Relaxed structures: Pt2STe

In a sheet of Pt2STe, every S atom was replaced by O or Se. Each began in the structure of Pt2STe, and the atoms and the in-plane lattice relaxed within its symmetry.

A sheet of Pt2OTe, unstable to distortion according to a learned potential, relaxed in LDA (VASP):
4
Lattice="3.4684 0 0 -1.7342 3.0037 0 0 0 16.5695" pbc="T T F"
O 0 0 6.434
Pt 1.734 1.001 7.059
Pt 0 2.002 8.733
Te 0 0 10.371

A sheet of Pt2SeTe, relaxed in LDA (VASP):
4
Lattice="3.8043 0 0 -1.9022 3.2946 0 0 0 16.9278" pbc="T T F"
Se 0 0 6.432
Pt 1.902 1.098 7.474
Pt 0 2.196 9.005
Te 0 0 10.347

A sheet of Pt2SeTe, held on the lattice of Pt2STe, relaxed in LDA (VASP):
4
Lattice="3.7202 0 0 -1.8601 3.2218 0 0 0 16.9309" pbc="T T F"
Se 0 0 6.384
Pt 1.86 1.074 7.484
Pt 0 2.148 9.058
Te 0 0 10.461
